Crystal record: MgY2Zn2Cd2 (P1)

MgY2Zn2Cd2 was modelled from MgY2Zn4 (C2/m) by replacing 50% of the Zn by Cd in an ordered pattern, then rearranging the Zn and Cd atoms into a pattern of space group P1.

Our DFT code relaxed the cell in r2SCAN, with our DFT code's soft PAW datasets, plane waves to 500 eV, Gaussian smearing of 0.1 eV. That geometry also served for the hybrid HSE06 (our DFT code). A copy was also relaxed with PBEsol (our DFT code).

Computing times, on virtual CPUs of a shared AMD EPYC server
Method | k-points | One run
r2SCAN (our DFT code) | 6×5×5 | 3.5 min on 2 CPUs
r2SCAN (VASP) | 6×5×5 | not given
PBEsol (our DFT code) | 6×5×5 | 4.9 min on 2 CPUs
HSE06 (our DFT code) | 6×5×5 | 3.9 min on 12 CPUs
HSE03 (our DFT code) | 6×5×5 | 3.2 min on 12 CPUs
One run is the wall time to compute the 14-atom cell from scratch, at fixed geometry with those k-points, plus any analysis of its bands, orbitals and charges, which differs between methods.

HSE06 tends to make a metal's bands too wide and its moments too large, so a GGA is often nearer to measurement. The density of states is a broadened average over interpolated bands, and can be 20% or more from the value at the Fermi level itself.

Method | Formation energy (eV/atom) | Volume per atom (Å³) | Density of states within 0.4 eV of E_F (states/eV per atom)
r2SCAN | −0.331 | 22.10 | 0.55
HSE06 | n/a | n/a | 0.47
PBEsol | −0.307 | 21.43 | 0.60

It has no band gap in r2SCAN. It has none in HSE06 or HSE03 either.

At 0 K, the machine-learned potential PET-OMat-S finds no imaginary vibration in a supercell of 28 atoms. In r2SCAN another ordering, of space group P-1, lies 10 meV/atom lower.

The crystal is triclinic (P1). Its primitive cell in extended XYZ format, in Å:
14
Lattice="-5.2962 -2.3117 0.0169 -3.2559 2.3283 -6.2728 2.059 -4.6477 -6.2896" pbc="T T T"
Mg -1.267 -2.366 -12.501
Mg -3.203 -2.268 -6.264
Zn -0.848 -2.387 -9.878
Zn -3.148 -2.269 -3.59
Zn -5.457 -2.3 -2.659
Zn -2.188 -0.009 -4.642
Cd -3.299 -2.316 -9.071
Cd -4.354 -4.652 -7.753
Cd -4.4 0.033 -7.84
Cd -2.156 -4.637 -4.767
Y -5.341 -0.153 -4.74
Y -0.105 -2.15 -4.75
Y -1.152 -4.672 -7.867
Y -6.486 -2.277 -7.786